Relaxed structures: ZnSn3O4

In ZnSn3O4, every Zn atom was replaced by Cu or Cd. Each began in the structure of ZnSn3O4, and the atoms and the lattice relaxed within its symmetry.

CdSn3O4 (P4mm), held on the lattice of ZnSn3O4, relaxed in rev-vdW-DF2 (VASP):
{"group": "P4mm", "cell": {"a": 3.869, "c": 9.453}, "sites": [["Cd", "1b", 0.5, 0.5, 0.8898], ["O", "2c", 0, 0.5, 0.0016], ["O", "2c", 0, 0.5, 0.503], ["Sn", "1a", 0, 0, 0.1113], ["Sn", "1a", 0, 0, 0.6179], ["Sn", "1b", 0.5, 0.5, 0.372]]}
